Relaxed structures: PbSnS2

In PbSnS2, every Pb atom was replaced by Sr, Cd or Hg. Each began in the structure of PbSnS2, and the atoms and the lattice relaxed within its symmetry.

PbSnS2 (Amm2), relaxed in rev-vdW-DF2 (CP2K):
{"group": "Amm2", "cell": {"a": 4.266, "b": 4.173, "c": 11.871}, "sites": [["Pb", "2b", 0.5, 0, 0.8769], ["S", "2a", 0, 0, 0.3496], ["S", "2b", 0.5, 0, 0.6424], ["Sn", "2a", 0, 0, 0.131]]}

SrSnS2 (Amm2), relaxed in rVV10 (our DFT code):
{"group": "Amm2", "cell": {"a": 4.356, "b": 4.059, "c": 11.568}, "sites": [["S", "2a", 0, 0, 0.3523], ["S", "2b", 0.5, 0, 0.6228], ["Sn", "2a", 0, 0, 0.134], ["Sr", "2b", 0.5, 0, 0.8909]]}

SrSnS2 (Amm2), relaxed in rev-vdW-DF2 (CP2K):
{"group": "Amm2", "cell": {"a": 4.371, "b": 4.048, "c": 11.5}, "sites": [["S", "2a", 0, 0, 0.353], ["S", "2b", 0.5, 0, 0.6224], ["Sn", "2a", 0, 0, 0.1331], ["Sr", "2b", 0.5, 0, 0.8915]]}

CdSnS2 (Amm2), unstable to distortion according to a learned potential, relaxed in rVV10 (our DFT code):
{"group": "Amm2", "cell": {"a": 4.038, "b": 3.973, "c": 11.947}, "sites": [["Cd", "2b", 0.5, 0, 0.8606], ["S", "2a", 0, 0, 0.3645], ["S", "2b", 0.5, 0, 0.6409], ["Sn", "2a", 0, 0, 0.134]]}

CdSnS2 (Amm2), unstable to distortion according to a learned potential, relaxed in rev-vdW-DF2 (CP2K):
{"group": "Amm2", "cell": {"a": 4.044, "b": 3.96, "c": 11.864}, "sites": [["Cd", "2b", 0.5, 0, 0.8616], ["S", "2a", 0, 0, 0.3648], ["S", "2b", 0.5, 0, 0.6422], ["Sn", "2a", 0, 0, 0.1315]]}

HgSnS2 (Amm2), unstable to distortion according to a learned potential, relaxed in rVV10 (our DFT code):
{"group": "Amm2", "cell": {"a": 4.026, "b": 3.887, "c": 12.372}, "sites": [["Hg", "2b", 0.5, 0, 0.8728], ["S", "2a", 0, 0, 0.361], ["S", "2b", 0.5, 0, 0.6224], ["Sn", "2a", 0, 0, 0.1438]]}

HgSnS2 (Amm2), unstable to distortion according to a learned potential, relaxed in rev-vdW-DF2 (CP2K):
{"group": "Amm2", "cell": {"a": 4.041, "b": 3.879, "c": 12.153}, "sites": [["Hg", "2b", 0.5, 0, 0.8703], ["S", "2a", 0, 0, 0.3641], ["S", "2b", 0.5, 0, 0.6236], ["Sn", "2a", 0, 0, 0.142]]}

HgSnS2 (Amm2), held on the lattice of PbSnS2, relaxed in r2SCAN+rVV10 (our DFT code):
{"group": "Amm2", "cell": {"a": 4.147, "b": 4.101, "c": 11.649}, "sites": [["Hg", "2b", 0.5, 0, 0.8607], ["S", "2a", 0, 0, 0.3645], ["S", "2b", 0.5, 0, 0.6354], ["Sn", "2a", 0, 0, 0.1394]]}

HgSnS2 (Amm2), held on the lattice of PbSnS2, relaxed in rVV10 (our DFT code):
{"group": "Amm2", "cell": {"a": 4.242, "b": 4.168, "c": 11.816}, "sites": [["Hg", "2b", 0.5, 0, 0.8607], ["S", "2a", 0, 0, 0.3666], ["S", "2b", 0.5, 0, 0.6341], ["Sn", "2a", 0, 0, 0.1385]]}

HgSnS2 (Amm2), held on the lattice of PbSnS2, relaxed in rev-vdW-DF2 (CP2K):
{"group": "Amm2", "cell": {"a": 4.266, "b": 4.173, "c": 11.878}, "sites": [["Hg", "2b", 0.5, 0, 0.8586], ["S", "2a", 0, 0, 0.3666], ["S", "2b", 0.5, 0, 0.6365], ["Sn", "2a", 0, 0, 0.1383]]}
